DyMnSi (Pnma)

The starting structure is Materials Project mp-22101.

VASP relaxed the atoms and the lattice in PBE, with PBE PAW potentials (Si, Mn_pv, Dy_3), a 520 eV cutoff, Gaussian smearing of 0.1 eV and 4×7×4 k-points along the computed cell's own vectors. The spins are collinear and spin–orbit coupling is left out, so no moment has an orbital part. An atom's moment is the part within a sphere round it, so the atoms' moments needn't add up to the cell's. In a test, such moments on V to Ni lay typically 0.2 to 0.4 μB from measured ordered moments. In a test, a search of spin orders like the one below ended with antiparallel spins for three in four known antiferromagnets, and with parallel ones for seven in eight ferromagnets.

Computing times, on virtual CPUs of a shared Intel Xeon server
Method | k-points | Work | Runs | Total CPU time
PBE (VASP) | 4×7×4 | 1 cell of 12 atoms, relaxed | 9 | 3.7 h
A total includes any relaxation, mostly from another method's geometry, and further runs for band edges, spin states, other properties or references, whose cells and meshes can differ.

The 4f electrons of Dy are frozen in the core, as in Dy³⁺, so no computed moment includes theirs. By Hund's rules the free ion has 10 μB, from spin and orbit together, and a crystal's field can lower that. The PBE formation energy is against the pure elements, each relaxed by the same method, and has no fitted corrections. In a test on known compounds, such values lay typically 0.05 eV per atom from measured enthalpies, and over 0.18 in one case of ten. It doesn't show whether the crystal is stable against other compounds.

Net spin moment of the 12-atom cell, without the 4f electrons of Dy: PBE gives 0.00 μB
Formation energy: PBE gives −0.537 eV/atom
Volume: PBE gives 18.36 Å³ per atom

In PBE the state given has antiparallel spins that cancel, and no gap or one of under 0.1 eV. Its spins started with sizes of 4 μB on Mn. The crystal was first relaxed from a start with parallel spins, and two other patterns of signs were then tried at that geometry. The lower lay 74 meV per atom of Mn below the first state, so it was relaxed in its turn and is the one given. The first had parallel spins, with a net moment of 9.61 μB for this cell. An order that wasn't tried may lie lower. The relaxation kept the symmetry of the atoms and their starting spins. Any distortions of under 0.02 Å were then averaged out.

The crystal is orthorhombic (Pnma). Its 12-atom cell in JSON:
{"lattice_angstrom": [[6.9559, 0.0, 0.0], [0.0, 4.1074, 0.0], [0.0, 0.0, 7.7128]], "species": ["Si", "Si", "Si", "Si", "Mn", "Mn", "Mn", "Mn", "Dy", "Dy", "Dy", "Dy"], "fractional": [[0.287, 0.25, 0.8896], [0.713, 0.75, 0.1104], [0.787, 0.25, 0.6104], [0.213, 0.75, 0.3896], [0.8547, 0.75, 0.437], [0.1453, 0.25, 0.563], [0.3547, 0.75, 0.063], [0.6453, 0.25, 0.937], [0.0114, 0.25, 0.1864], [0.9886, 0.75, 0.8136], [0.5114, 0.25, 0.3136], [0.4886, 0.75, 0.6864]]}

Spin moments in μB, without the 4f electrons of Dy, in the same order of atoms:
PBE: 0.00 0.00 0.00 0.00 2.98 −2.98 2.98 −2.98 −0.04 0.04 −0.04 0.04

The measured ordered moment of Mn is 3.2 μB at 2 K (Welter et al., 1999; it includes the orbital moment). The measured ordered moment of Dy is 9.1 μB at 2 K (Welter et al., 1999; it includes the orbital moment).